Relaxed structures: Mg3FCl5

One point defect at a time was put into Mg3FCl5: F vacancy; Cl interstitial. The perfect cell has 36 atoms. Its lattice was held, and the atoms relaxed.

Mg3FCl5 (P3m1), relaxed in PBE+D3(BJ) (VASP):
{"group": "P3m1", "cell": {"a": 3.534, "c": 16.589}, "sites": [["Cl", "1a", 0, 0, 0.0577], ["Cl", "1a", 0, 0, 0.6015], ["Cl", "1b", "1/3", "2/3", 0.2449], ["Cl", "1b", "1/3", "2/3", 0.7705], ["Cl", "1c", "2/3", "1/3", 0.4144], ["F", "1c", "2/3", "1/3", 0.9254], ["Mg", "1a", 0, 0, 0.3285], ["Mg", "1b", "1/3", "2/3", 0.972], ["Mg", "1c", "2/3", "1/3", 0.6851]]}

A neutral F vacancy in Mg3FCl5 (P3m1), 36-atom cell, spin-polarized, relaxed in PBE+D3(BJ) (VASP):
{"group": "P3m1", "cell": {"a": 7.068, "c": 16.589}, "sites": [["Cl", "1a", 0, 0, 0.4147], ["Cl", "1b", "1/3", "2/3", 0.245], ["Cl", "1b", "1/3", "2/3", 0.7706], ["Cl", "1c", "2/3", "1/3", 0.0637], ["Cl", "1c", "2/3", "1/3", 0.6004], ["Cl", "3d", 0, 0.5, 0.4146], ["Cl", "3d", 0.1651, 0.3301, 0.0559], ["Cl", "3d", 0.1669, 0.3338, 0.6009], ["Cl", "3d", 0.3329, 0.1665, 0.7698], ["Cl", "3d", 0.3331, 0.1665, 0.2453], ["F", "3d", 0.5045, 0.009, 0.9263], ["Mg", "1a", 0, 0, 0.6844], ["Mg", "1b", "1/3", "2/3", 0.9711], ["Mg", "1c", "2/3", "1/3", 0.3289], ["Mg", "3d", 0.1667, 0.3334, 0.3289], ["Mg", "3d", 0.3477, 0.1738, 0.9724], ["Mg", "3d", 0.5003, 0.0005, 0.6846]]}

A neutral Cl interstitial in Mg3FCl5 (P3m1), 36-atom cell, spin-polarized, relaxed in PBE+D3(BJ) (VASP):
37
Lattice="7.0678 0 0 -3.5339 6.1209 0 0 0 16.5892" pbc="T T T"
Mg -1.323 3.279 0.05
Cl 1.546 0.452 1.086
Cl 5.008 1.14 1.107
Cl 0.893 3.708 1.117
Cl 4.375 4.216 1.811
Cl -1.602 2.907 4.336
Cl 1.921 2.959 4.262
Cl 0.123 6.012 4.259
Cl -3.434 6.054 4.306
Mg 1.894 0.929 5.645
Mg 3.672 3.985 5.643
Mg 5.415 0.908 5.707
Mg 0.145 3.98 5.652
Cl -1.642 5.012 7.048
Cl 0.14 1.953 7.075
Cl 3.642 1.952 7.064
Cl 1.892 4.992 7.066
Cl 1.776 1.109 9.902
Cl 5.295 1.088 9.861
Cl 3.517 4.149 9.92
Cl 0.01 4.161 9.891
Mg -0.023 2.11 11.228
Mg 3.546 2.111 11.277
Mg -1.77 5.169 11.274
Mg 1.758 5.218 11.275
Cl 3.508 0.089 12.642
Cl -1.754 3.109 12.643
Cl 0.012 0.106 12.653
Cl 1.71 3.179 12.697
F 1.6 5.964 15.099
F 2.377 1.539 15.156
Cl 3.741 4.105 15.286
F -0.232 2.027 15.448
Mg 1.402 3.219 15.394
F -0.47 4.536 15.366
Mg 3.461 0.213 15.958
Mg 6.711 0.199 16.114
